Computed properties of MnFeB2 (Pmn21)

The starting structure is that of FeB (Pnma), with half of the Fe replaced by Mn in one ordered arrangement.

We optimised the atoms and lattice with plane-wave PBEsol, keeping the symmetry. For comparison we relaxed it with the machine-learned potential MACE-MPA-0.

Computing times, on virtual CPUs of a shared Intel Xeon (Granite Rapids) server
Method | k-points | One run
PBEsol | 12×7×9 | 73 s on 6 CPUs
MACE-MPA-0 | n/a | under 1 s on 1 CPU
One run is the wall time to compute the 8-atom cell from scratch, at fixed geometry with those k-points, plus any analysis of its bands, orbitals and charges, which differs between methods.

The density of states is a broadened average over interpolated bands, and can be 20% or more from the value at the Fermi level itself. The formation energy's elemental references include antiferromagnetic fcc Mn. Bulk MnFeB2 was computed with parallel spins. At its relaxed geometry under PBEsol, the lower of two antiparallel starts ends about 65 meV per magnetic atom higher, and no other order was tried.

{"space_group": "Pmn21 (No. 31)", "abc_angstrom": [2.955, 5.313, 4.028], "angles": [90, 90, 90], "sites": [["B", "2a", 0, 0.7128, 0.8813], ["B", "2a", 0, 0.2174, 0.6181], ["Mn", "2a", 0, 0.0714, 0.123], ["Fe", "2a", 0, 0.5743, 0.3776]]}

Property | Method and value
Formation energy (eV/atom) | PBEsol gives −0.513, MACE-MPA-0 gives −0.463
Spin moment per atom (μB) | PBEsol gives 0.77
Volume per atom (Å³) | PBEsol gives 7.90, MACE-MPA-0 gives 7.81
Bulk modulus (GPa) | PBEsol gives 300, MACE-MPA-0 gives 208
Density of states at E_F (states/eV per atom) | PBEsol gives 0.54

It has no band gap in PBEsol, and the states at the Fermi level are mainly Fe d and Mn d.

The measured saturation moment per atom is 0.6816 μB (Fries, 2017; on samples of about this composition whose sites are disordered; it includes the orbital moment), while PBEsol gives 0.77 μB.

At 0 K, PBEsol finds no imaginary vibration at the zone centre.